Ag2HgGeSe2Te2 (Ama2)

Ag2HgGeSe2Te2 was modelled from Ag2HgGeSe2Te2 (Fmm2) by rearranging the Ge and Ag atoms into a pattern of space group Ama2.

How was it computed?
We optimised the atoms and lattice with plane-wave r2SCAN in VASP, keeping the symmetry. We then ran the hybrid HSE06 (VASP) on the result. For comparison we relaxed it with PBEsol (VASP).

Computing times, on virtual CPUs of a shared Intel Xeon server
Method | k-points | One run
r2SCAN (VASP) | 4×4×4 | 3.5 min on 8 CPUs
PBEsol (VASP) | 4×4×4 | 3.1 min on 4 CPUs
HSE06 (VASP) | 4×4×4 | 31 min on 16 CPUs
One run is the wall time to compute the 16-atom cell from scratch, at fixed geometry with those k-points, plus any analysis of its bands, orbitals and charges, which differs between methods. HSE06 (VASP) takes its exact exchange from every second k-point along each axis.

A machine-learned potential finds that this structure, once disturbed, distorts and gains at least 23 meV per atom. HSE06 tends to make a metal's bands too wide and its moments too large, so a GGA is often nearer to measurement. The density of states is a broadened average over interpolated bands, and can be 20% or more from the value at the Fermi level itself.

Where are the atoms?
data_Ag2HgGeSe2Te2
_symmetry_space_group_name_H-M 'Ama2'
_symmetry_Int_Tables_number 40
_cell_length_a 8.73
_cell_length_b 8.662
_cell_length_c 12.694
_cell_angle_alpha 90
_cell_angle_beta 90
_cell_angle_gamma 90
loop_
_atom_site_label
_atom_site_fract_x
_atom_site_fract_y
_atom_site_fract_z
Ag1 0.25 0.2494 0.4806
Se1 0.0018 0.2703 0.3567
Ge1 0 0 0.748
Ag2 0 0 0.2535
Te1 0.25 0.4879 0.1207
Te2 0.75 0.0274 0.1316
Hg1 0.25 0.1784 0.9754

What does the calculation predict?
Method | Formation energy (eV/atom) | Volume per atom (Å³) | Density of states within 0.4 eV of E_F (states/eV per atom)
r2SCAN | −0.097 | 30.00 | 0.34
HSE06 | n/a | n/a | 0.13
PBEsol | −0.037 | 28.79 | 0.41

It has no band gap in r2SCAN, and the states at the Fermi level are mainly Te p and Ag d. It has none in HSE06 either.

What is known of its stability?
At 0 K, the machine-learned potential PET-OMAD-S finds a vibration that is very soft or unstable. In r2SCAN another ordering, of space group C2, lies 84 meV/atom lower.